Relaxed structures: Ag2CdSnS4

A uniaxial stress strained Ag2CdSnS4 along [100]. Positive strain is tensile. Indices refer to the conventional cell of the ordered crystal (Pm). The atoms and the rest of the lattice relaxed, so that the only stress is the imposed one.

Ag2CdSnS4 (Pm), relaxed in GAM (VASP):
{"group": "Pm", "cell": {"a": 6.956, "b": 4.095, "c": 7.596, "beta": 90.22}, "sites": [["Ag", "1a", 0.5333, 0, 0.3454], ["Ag", "1a", 0.9938, 0, 0.9994], ["Cd", "1b", 0.9903, 0.5, 0.487], ["S", "1a", 0.3925, 0, 0.9731], ["S", "1a", 0.8961, 0, 0.3189], ["S", "1b", 0.374, 0.5, 0.5207], ["S", "1b", 0.8535, 0.5, 0.8125], ["Sn", "1b", 0.5117, 0.5, 0.8074]]}

Ag2CdSnS4 (Pm), +1.5% uniaxial strain along [100], relaxed in r2SCAN (our DFT code):
{"group": "Pm", "cell": {"a": 6.881, "b": 4.01, "c": 7.222, "beta": 90.54}, "sites": [["Ag", "1a", 0.0139, 0, 0.9909], ["Ag", "1a", 0.5289, 0, 0.3446], ["Cd", "1b", 0.9885, 0.5, 0.4872], ["S", "1a", 0.3868, 0, 0.9882], ["S", "1a", 0.8871, 0, 0.3126], ["S", "1b", 0.3691, 0.5, 0.5092], ["S", "1b", 0.8589, 0.5, 0.8202], ["Sn", "1b", 0.5119, 0.5, 0.8116]]}

Ag2CdSnS4 (Pm), +1.5% uniaxial strain along [100], relaxed in PBEsol (our DFT code):
{"group": "Pm", "cell": {"a": 6.795, "b": 4.008, "c": 7.049, "beta": 90.4}, "sites": [["Ag", "1a", 0.0135, 0, 0.9899], ["Ag", "1a", 0.5242, 0, 0.3395], ["Cd", "1b", 0.9913, 0.5, 0.4873], ["S", "1a", 0.3812, 0, 0.9936], ["S", "1a", 0.8842, 0, 0.3149], ["S", "1b", 0.3724, 0.5, 0.4997], ["S", "1b", 0.8658, 0.5, 0.8266], ["Sn", "1b", 0.5126, 0.5, 0.8129]]}

Ag2CdSnS4 (Pm), +1.5% uniaxial strain along [100], relaxed in r2SCAN+rVV10 (our DFT code):
{"group": "Pm", "cell": {"a": 6.854, "b": 3.983, "c": 7.158, "beta": 90.62}, "sites": [["Ag", "1a", 0.0178, 0, 0.9896], ["Ag", "1a", 0.5277, 0, 0.3436], ["Cd", "1b", 0.9881, 0.5, 0.4874], ["S", "1a", 0.3867, 0, 0.991], ["S", "1a", 0.8856, 0, 0.3109], ["S", "1b", 0.3676, 0.5, 0.5081], ["S", "1b", 0.8596, 0.5, 0.8214], ["Sn", "1b", 0.5121, 0.5, 0.8123]]}

Ag2CdSnS4 (Pm), +3% uniaxial strain along [100], relaxed in r2SCAN (our DFT code):
{"group": "Pm", "cell": {"a": 6.983, "b": 3.996, "c": 7.167, "beta": 90.46}, "sites": [["Ag", "1a", 0.0164, 0, 0.9911], ["Ag", "1a", 0.533, 0, 0.3433], ["Cd", "1b", 0.9912, 0.5, 0.4893], ["S", "1a", 0.3846, 0, 0.9875], ["S", "1a", 0.8863, 0, 0.3142], ["S", "1b", 0.368, 0.5, 0.5067], ["S", "1b", 0.854, 0.5, 0.8223], ["Sn", "1b", 0.5117, 0.5, 0.8101]]}

Ag2CdSnS4 (Pm), +3% uniaxial strain along [100], relaxed in PBEsol (our DFT code):
{"group": "Pm", "cell": {"a": 6.896, "b": 3.989, "c": 7.004, "beta": 90.38}, "sites": [["Ag", "1a", 0.0164, 0, 0.9907], ["Ag", "1a", 0.528, 0, 0.3383], ["Cd", "1b", 0.9938, 0.5, 0.4894], ["S", "1a", 0.3793, 0, 0.9928], ["S", "1a", 0.8829, 0, 0.3161], ["S", "1b", 0.3709, 0.5, 0.4975], ["S", "1b", 0.8612, 0.5, 0.8284], ["Sn", "1b", 0.5128, 0.5, 0.8112]]}

Ag2CdSnS4 (Pm), +3% uniaxial strain along [100], relaxed in r2SCAN+rVV10 (our DFT code):
{"group": "Pm", "cell": {"a": 6.955, "b": 3.969, "c": 7.099, "beta": 90.54}, "sites": [["Ag", "1a", 0.0203, 0, 0.99], ["Ag", "1a", 0.5321, 0, 0.342], ["Cd", "1b", 0.991, 0.5, 0.49], ["S", "1a", 0.3842, 0, 0.99], ["S", "1a", 0.8849, 0, 0.3128], ["S", "1b", 0.3665, 0.5, 0.5051], ["S", "1b", 0.8544, 0.5, 0.8241], ["Sn", "1b", 0.5118, 0.5, 0.8104]]}

Ag2CdSnS4 (Pm), +4.5% uniaxial strain along [100], relaxed in r2SCAN (our DFT code):
{"group": "Pm", "cell": {"a": 7.084, "b": 3.982, "c": 7.114, "beta": 90.36}, "sites": [["Ag", "1a", 0.0185, 0, 0.9911], ["Ag", "1a", 0.5371, 0, 0.3421], ["Cd", "1b", 0.9936, 0.5, 0.4914], ["S", "1a", 0.3828, 0, 0.987], ["S", "1a", 0.8858, 0, 0.3156], ["S", "1b", 0.367, 0.5, 0.5043], ["S", "1b", 0.849, 0.5, 0.8244], ["Sn", "1b", 0.5114, 0.5, 0.8085]]}

Ag2CdSnS4 (Pm), +4.5% uniaxial strain along [100], relaxed in PBEsol (our DFT code):
{"group": "Pm", "cell": {"a": 6.959, "b": 3.97, "c": 6.996, "beta": 90.34}, "sites": [["Ag", "1a", 0.3375, 0, 0.5319], ["Ag", "1a", 0.9911, 0, 0.019], ["Cd", "1b", 0.4914, 0.5, 0.9959], ["S", "1a", 0.317, 0, 0.8819], ["S", "1a", 0.9921, 0, 0.3777], ["S", "1b", 0.4955, 0.5, 0.3694], ["S", "1b", 0.8302, 0.5, 0.8567], ["Sn", "1b", 0.8096, 0.5, 0.5128]]}

Ag2CdSnS4 (Pm), +4.5% uniaxial strain along [100], relaxed in GAM (VASP):
{"group": "Pm", "cell": {"a": 7.27, "b": 4.067, "c": 7.481, "beta": 90.14}, "sites": [["Ag", "1a", 0.5469, 0, 0.6555], ["Ag", "1a", 0.9825, 0, 0.0017], ["Cd", "1b", 0.002, 0.5, 0.5104], ["S", "1a", 0.3913, 0, 0.0266], ["S", "1a", 0.8971, 0, 0.6758], ["S", "1b", 0.3748, 0.5, 0.4838], ["S", "1b", 0.8397, 0.5, 0.1875], ["Sn", "1b", 0.5108, 0.5, 0.1943]]}

Ag2CdSnS4 (Pm), +4.5% uniaxial strain along [100], relaxed in r2SCAN+rVV10 (our DFT code):
{"group": "Pm", "cell": {"a": 7.04, "b": 3.954, "c": 7.057, "beta": 90.44}, "sites": [["Ag", "1a", 0.3404, 0, 0.5365], ["Ag", "1a", 0.9901, 0, 0.0226], ["Cd", "1b", 0.4927, 0.5, 0.9937], ["S", "1a", 0.3146, 0, 0.8844], ["S", "1a", 0.9893, 0, 0.382], ["S", "1b", 0.5021, 0.5, 0.3653], ["S", "1b", 0.8267, 0.5, 0.8493], ["Sn", "1b", 0.8086, 0.5, 0.5114]]}

Ag2CdSnS4 (Pm), +4.5% uniaxial strain along [100], relaxed in LDA (CP2K):
{"group": "Pm", "cell": {"a": 6.877, "b": 3.938, "c": 6.958, "beta": 90.39}, "sites": [["Ag", "1a", 0.3348, 0, 0.5318], ["Ag", "1a", 0.9897, 0, 0.0192], ["Cd", "1b", 0.4935, 0.5, 0.9978], ["S", "1a", 0.3164, 0, 0.8814], ["S", "1a", 0.993, 0, 0.3763], ["S", "1b", 0.494, 0.5, 0.3716], ["S", "1b", 0.8334, 0.5, 0.8547], ["Sn", "1b", 0.8096, 0.5, 0.5124]]}

Ag2CdSnS4 (Pm), +4.5% uniaxial strain along [100], other dimensions held, relaxed in r2SCAN (our DFT code):
{"group": "Pm", "cell": {"a": 7.084, "b": 4.024, "c": 7.279, "beta": 90.62}, "sites": [["Ag", "1a", 0.0099, 0, 0.9918], ["Ag", "1a", 0.5399, 0, 0.3526], ["Cd", "1b", 0.9916, 0.5, 0.489], ["S", "1a", 0.3847, 0, 0.9819], ["S", "1a", 0.8887, 0, 0.3147], ["S", "1b", 0.3689, 0.5, 0.5076], ["S", "1b", 0.8505, 0.5, 0.8186], ["Sn", "1b", 0.5109, 0.5, 0.8082]]}

Ag2CdSnS4 (Pm), +4.5% uniaxial strain along [100], other dimensions held, relaxed in PBEsol (our DFT code):
{"group": "Pm", "cell": {"a": 6.996, "b": 4.027, "c": 7.095, "beta": 90.43}, "sites": [["Ag", "1a", 0.0128, 0, 0.992], ["Ag", "1a", 0.531, 0, 0.3408], ["Cd", "1b", 0.9938, 0.5, 0.4888], ["S", "1a", 0.3795, 0, 0.9898], ["S", "1a", 0.8841, 0, 0.3171], ["S", "1b", 0.3724, 0.5, 0.4989], ["S", "1b", 0.8588, 0.5, 0.8266], ["Sn", "1b", 0.5128, 0.5, 0.8104]]}

Ag2CdSnS4 (Pm), +4.5% uniaxial strain along [100], other dimensions held, relaxed in r2SCAN+rVV10 (our DFT code):
{"group": "Pm", "cell": {"a": 7.057, "b": 3.997, "c": 7.218, "beta": 90.7}, "sites": [["Ag", "1a", 0.0157, 0, 0.992], ["Ag", "1a", 0.5365, 0, 0.3464], ["Cd", "1b", 0.9913, 0.5, 0.4899], ["S", "1a", 0.3845, 0, 0.9858], ["S", "1a", 0.8865, 0, 0.3136], ["S", "1b", 0.3676, 0.5, 0.5067], ["S", "1b", 0.8517, 0.5, 0.8209], ["Sn", "1b", 0.5116, 0.5, 0.809]]}
